Relaxed structures: In2ScAlN4

Biaxial strain was applied to In2ScAlN4 in the (100) plane. Positive strain is tensile. Indices refer to the conventional cell of the ordered crystal (Pm). On the hexagonal axes of the simpler crystal in which Al and Sc aren't told apart, (100) is of the type {0001}. The atoms and the rest of the lattice relaxed, so that the only stress is the imposed one.

In2ScAlN4 (Pm), +1% biaxial strain in the (100) plane, relaxed in PBEsol (VASP):
{"group": "Pm", "cell": {"a": 5.831, "b": 3.418, "c": 5.991, "beta": 110.23}, "sites": [["Al", "1b", 0.5002, 0.5, 0.0036], ["In", "1a", 0.9982, 0, 0.9995], ["In", "1b", 0.0007, 0.5, 0.5011], ["N", "1a", 0.1376, 0, 0.3776], ["N", "1a", 0.5992, 0, 0.8859], ["N", "1b", 0.1514, 0.5, 0.8832], ["N", "1b", 0.6055, 0.5, 0.3481], ["Sc", "1a", 0.5072, 0, 0.5009]]}

In2ScAlN4 (Pm), +2% biaxial strain in the (100) plane, relaxed in PBEsol (VASP):
{"group": "Pm", "cell": {"a": 5.805, "b": 3.452, "c": 6.051, "beta": 110.57}, "sites": [["Al", "1b", 0.5002, 0.5, 0.0041], ["In", "1a", 0.9995, 0, 0.0003], ["In", "1b", 0.0029, 0.5, 0.5013], ["N", "1a", 0.1372, 0, 0.3776], ["N", "1a", 0.5977, 0, 0.8856], ["N", "1b", 0.149, 0.5, 0.8825], ["N", "1b", 0.6042, 0.5, 0.3474], ["Sc", "1a", 0.5094, 0, 0.5012]]}

In2ScAlN4 (Pm), +3% biaxial strain in the (100) plane, relaxed in PBEsol (VASP):
{"group": "Pm", "cell": {"a": 5.779, "b": 3.486, "c": 6.11, "beta": 110.9}, "sites": [["Al", "1b", 0.5002, 0.5, 0.0046], ["In", "1a", 0.0007, 0, 0.0011], ["In", "1b", 0.0051, 0.5, 0.5016], ["N", "1a", 0.1368, 0, 0.3775], ["N", "1a", 0.5962, 0, 0.8853], ["N", "1b", 0.1466, 0.5, 0.8817], ["N", "1b", 0.6029, 0.5, 0.3467], ["Sc", "1a", 0.5114, 0, 0.5015]]}

In2ScAlN4 (Pm), +3% biaxial strain in the (100) plane, other dimensions held, relaxed in PBEsol (VASP):
{"group": "Pm", "cell": {"a": 5.879, "b": 3.486, "c": 6.11, "beta": 110.44}, "sites": [["Al", "1b", 0.4998, 0.5, 0.0044], ["In", "1a", 0.9996, 0, 0.0005], ["In", "1b", 0.0025, 0.5, 0.5012], ["N", "1a", 0.1371, 0, 0.3778], ["N", "1a", 0.599, 0, 0.8852], ["N", "1b", 0.1499, 0.5, 0.8828], ["N", "1b", 0.6047, 0.5, 0.3481], ["Sc", "1a", 0.5074, 0, 0.5001]]}
